Relaxed structures: HfSnSi2O8

In HfSnSi2O8, every Sn atom was replaced by Ti, Ge, Zr or Pb. Each began in the structure of HfSnSi2O8, and the atoms and the lattice relaxed within its symmetry.

HfPbSi2O8 (I-4m2), relaxed in PBE (VASP):
{"group": "I-4m2", "cell": {"a": 6.733, "c": 6.107}, "sites": [["Hf", "2a", 0, 0, 0], ["O", "8i", 0, 0.1759, 0.3134], ["O", "8i", 0, 0.312, 0.9239], ["Pb", "2c", 0, 0.5, 0.25], ["Si", "2b", 0, 0, 0.5], ["Si", "2d", 0, 0.5, 0.75]]}

HfGeSi2O8 (I-4m2), held on the lattice of HfSnSi2O8, relaxed in PBE (VASP):
{"group": "I-4m2", "cell": {"a": 6.608, "c": 6.055}, "sites": [["Ge", "2c", 0, 0.5, 0.25], ["Hf", "2a", 0, 0, 0], ["O", "8i", 0, 0.1866, 0.3148], ["O", "8i", 0, 0.3167, 0.9356], ["Si", "2b", 0, 0, 0.5], ["Si", "2d", 0, 0.5, 0.75]]}
